Relaxed structures: Ti2GeN

Shear strain was applied to Ti2GeN between [0001] and [1-100]. The strain is the decrease of the right angle between them, in hundredths of a radian. Indices refer to the conventional cell of the ordered crystal (P63/mmc). Only the atoms relaxed in the strained cells.

Ti2GeN (P63/mmc), relaxed in PBEsol (Quantum ESPRESSO):
{"group": "P6_3/mmc", "cell": {"a": 2.999, "c": 12.832}, "sites": [["Ge", "2c", "1/3", "2/3", 0.25], ["N", "2a", 0, 0, 0], ["Ti", "4f", "1/3", "2/3", 0.5891]]}

Ti2GeN (P63/mmc), relaxed in OFR2 (VASP):
{"group": "P6_3/mmc", "cell": {"a": 3.015, "c": 12.823}, "sites": [["Ge", "2c", "1/3", "2/3", 0.25], ["N", "2a", 0, 0, 0], ["Ti", "4f", "1/3", "2/3", 0.5895]]}

Ti2GeN (P63/mmc), +2.25% shear strain between [0001] and [1-100], relaxed in r2SCAN (VASP):
{"group": "C2/m", "cell": {"a": 5.246, "b": 3.029, "c": 12.873, "beta": 91.29}, "sites": [["Ge", "4i", 0.1672, 0.5, 0.25], ["N", "2a", 0, 0, 0], ["N", "2c", 0, 0, 0.5], ["Ti", "4i", 0.1647, 0.5, 0.9104], ["Ti", "4i", 0.1685, 0.5, 0.5896]]}

Ti2GeN (P63/mmc), +2.25% shear strain between [0001] and [1-100], relaxed in PBEsol (Quantum ESPRESSO):
{"group": "C2/m", "cell": {"a": 5.194, "b": 2.999, "c": 12.833, "beta": 91.29}, "sites": [["Ge", "4i", 0.1673, 0.5, 0.25], ["N", "2a", 0, 0, 0], ["N", "2c", 0, 0, 0.5], ["Ti", "4i", 0.1644, 0.5, 0.911], ["Ti", "4i", 0.1688, 0.5, 0.589]]}

Ti2GeN (P63/mmc), +2.25% shear strain between [0001] and [1-100], relaxed in OFR2 (VASP):
{"group": "C2/m", "cell": {"a": 5.223, "b": 3.015, "c": 12.824, "beta": 91.29}, "sites": [["Ge", "4i", 0.1671, 0.5, 0.25], ["N", "2a", 0, 0, 0], ["N", "2c", 0, 0, 0.5], ["Ti", "4i", 0.1645, 0.5, 0.9105], ["Ti", "4i", 0.1687, 0.5, 0.5895]]}

Ti2GeN (P63/mmc), +4.5% shear strain between [0001] and [1-100], relaxed in r2SCAN (VASP):
{"group": "C2/m", "cell": {"a": 5.247, "b": 3.029, "c": 12.876, "beta": 92.58}, "sites": [["Ge", "4i", 0.1687, 0.5, 0.25], ["N", "2a", 0, 0, 0], ["N", "2c", 0, 0, 0.5], ["Ti", "4i", 0.1625, 0.5, 0.9105], ["Ti", "4i", 0.1703, 0.5, 0.5895]]}

Ti2GeN (P63/mmc), +4.5% shear strain between [0001] and [1-100], relaxed in PBEsol (Quantum ESPRESSO):
{"group": "C2/m", "cell": {"a": 5.195, "b": 2.999, "c": 12.835, "beta": 92.58}, "sites": [["Ge", "4i", 0.1691, 0.5, 0.25], ["N", "2a", 0, 0, 0], ["N", "2c", 0, 0, 0.5], ["Ti", "4i", 0.1621, 0.5, 0.9111], ["Ti", "4i", 0.1706, 0.5, 0.5889]]}

Ti2GeN (P63/mmc), +4.5% shear strain between [0001] and [1-100], relaxed in OFR2 (VASP):
{"group": "C2/m", "cell": {"a": 5.224, "b": 3.015, "c": 12.827, "beta": 92.58}, "sites": [["Ge", "4i", 0.1689, 0.5, 0.25], ["N", "2a", 0, 0, 0], ["N", "2c", 0, 0, 0.5], ["Ti", "4i", 0.1621, 0.5, 0.9106], ["Ti", "4i", 0.1706, 0.5, 0.5894]]}

Ti2GeN (P63/mmc), +6.75% shear strain between [0001] and [1-100], relaxed in r2SCAN (VASP):
{"group": "C2/m", "cell": {"a": 5.249, "b": 3.029, "c": 12.88, "beta": 93.87}, "sites": [["Ge", "4i", 0.1716, 0.5, 0.2499], ["N", "2a", 0, 0, 0], ["N", "2c", 0, 0, 0.5], ["Ti", "4i", 0.1601, 0.5, 0.9106], ["Ti", "4i", 0.172, 0.5, 0.5894]]}

Ti2GeN (P63/mmc), +6.75% shear strain between [0001] and [1-100], relaxed in PBEsol (Quantum ESPRESSO):
{"group": "C2/m", "cell": {"a": 5.197, "b": 2.999, "c": 12.839, "beta": 93.87}, "sites": [["Ge", "4i", 0.1723, 0.5, 0.2498], ["N", "2a", 0, 0, 0], ["N", "2c", 0, 0, 0.5], ["Ti", "4i", 0.1597, 0.5, 0.9112], ["Ti", "4i", 0.1724, 0.5, 0.5888]]}

Ti2GeN (P63/mmc), +6.75% shear strain between [0001] and [1-100], relaxed in OFR2 (VASP):
{"group": "C2/m", "cell": {"a": 5.226, "b": 3.015, "c": 12.831, "beta": 93.87}, "sites": [["Ge", "4i", 0.172, 0.5, 0.2499], ["N", "2a", 0, 0, 0], ["N", "2c", 0, 0, 0.5], ["Ti", "4i", 0.1597, 0.5, 0.9107], ["Ti", "4i", 0.1724, 0.5, 0.5893]]}
